Computed properties of Sc2Ge3Se6 (R3m)

This crystal was modelled from Sc2Ge3Te6 (R3m; itself made from Ge3Bi2Te6 by substitution) by replacing Te by Se.

How was it computed?
The geometry is from rev-vdW-DF2 (VASP, 500 eV cutoff) under symmetry constraints.

Computing times, on virtual CPUs of a shared server
Method | k-points | One run
rev-vdW-DF2 (VASP) | 10×10×10 | 3.4 min on 16 CPUs
r2SCAN+rVV10 (VASP) | 10×10×10 | 38 min on 8 CPUs
One run is the wall time to compute the 11-atom cell from scratch, at fixed geometry with those k-points, plus any analysis of its bands, orbitals and charges, which differs between methods.

The density of states is a broadened average over interpolated bands, and can be 20% or more from the value at the Fermi level itself.

Where are the atoms?
The crystal is trigonal (R3m). Its primitive cell in fractional coordinates:
a, b, c = 3.808, 3.808, 20.887 Å; α, β, γ = 90°, 95.23°, 120°
Sc 0.9961 0.998 0.9941
Sc 0.5526 0.2763 0.8289
Ge 0.9107 0.4554 0.3661
Ge 0.0903 0.5452 0.6355
Ge 0.456 0.728 0.184
Se 0.1679 0.084 0.2519
Se 0.3793 0.1896 0.5689
Se 0.7097 0.3549 0.0646
Se 0.2746 0.6373 0.9119
Se 0.6212 0.8106 0.4318
Se 0.8395 0.9198 0.7593

What does the calculation predict?
Property | rev-vdW-DF2
Formation energy (eV/atom) | −0.888
Volume per atom (Å³) | 23.71
Density of states within 0.4 eV of E_F (states/eV per atom) | 0.20

It has no band gap in rev-vdW-DF2, and the states at the Fermi level are mainly Sc d and Se p. Local-orbital LDA in the program CP2K disagrees on the volume per atom, giving 21.90 Å³.